Relaxed structures: CoSi

In CoSi, one Si atom in 16 was replaced by Al, Zn or Sb. All runs used one cell of 32 atoms, in which the atoms and the lattice relaxed.

Al substituting for Si in CoSi (P213), 1 in 16, spin-polarized, relaxed in PBE (GPAW):
{"group": "R3", "cell": {"a": 12.566, "c": 7.736}, "sites": [["Al", "3a", 0, 0, 0.4062], ["Co", "3a", 0, 0, 0.0982], ["Co", "9b", 0.0007, 0.5006, 0.1054], ["Co", "9b", 0.0123, 0.6316, 0.6317], ["Co", "9b", 0.0137, 0.1345, 0.6372], ["Co", "9b", 0.035, 0.2145, 0.966], ["Co", "9b", 0.1772, 0.4611, 0.962], ["Si", "9b", 0.0007, 0.5011, 0.4066], ["Si", "9b", 0.0522, 0.8559, 0.1981], ["Si", "9b", 0.0524, 0.3552, 0.1971], ["Si", "9b", 0.1364, 0.115, 0.8639], ["Si", "9b", 0.1473, 0.6981, 0.1973]]}

Zn substituting for Si in CoSi (P213), 1 in 16, spin-polarized, relaxed in PBE (GPAW):
{"group": "R3", "cell": {"a": 12.565, "c": 7.754}, "sites": [["Co", "3a", 0, 0, 0.0961], ["Co", "9b", 0.0008, 0.5008, 0.1061], ["Co", "9b", 0.0114, 0.6314, 0.6312], ["Co", "9b", 0.0139, 0.1361, 0.6401], ["Co", "9b", 0.0353, 0.2142, 0.9664], ["Co", "9b", 0.175, 0.459, 0.9596], ["Si", "9b", 0.0009, 0.5016, 0.4065], ["Si", "9b", 0.0519, 0.8568, 0.1988], ["Si", "9b", 0.053, 0.356, 0.1965], ["Si", "9b", 0.1363, 0.1148, 0.8638], ["Si", "9b", 0.1485, 0.6981, 0.1964], ["Zn", "3a", 0, 0, 0.4077]]}

Sb substituting for Si in CoSi (P213), 1 in 16, relaxed in PBE (GPAW):
{"group": "R3", "cell": {"a": 12.653, "c": 7.796}, "sites": [["Co", "3a", 0, 0, 0.0923], ["Co", "9b", 0.0023, 0.5026, 0.1056], ["Co", "9b", 0.0124, 0.6293, 0.6318], ["Co", "9b", 0.0129, 0.1363, 0.6408], ["Co", "9b", 0.034, 0.2148, 0.9647], ["Co", "9b", 0.1759, 0.4599, 0.962], ["Sb", "3a", 0, 0, 0.4071], ["Si", "9b", 0.0514, 0.3549, 0.1963], ["Si", "9b", 0.0547, 0.8532, 0.1907], ["Si", "9b", 0.1371, 0.1158, 0.8651], ["Si", "9b", 0.1422, 0.7, 0.2037], ["Si", "9b", 0.1665, 0.8329, 0.7395]]}
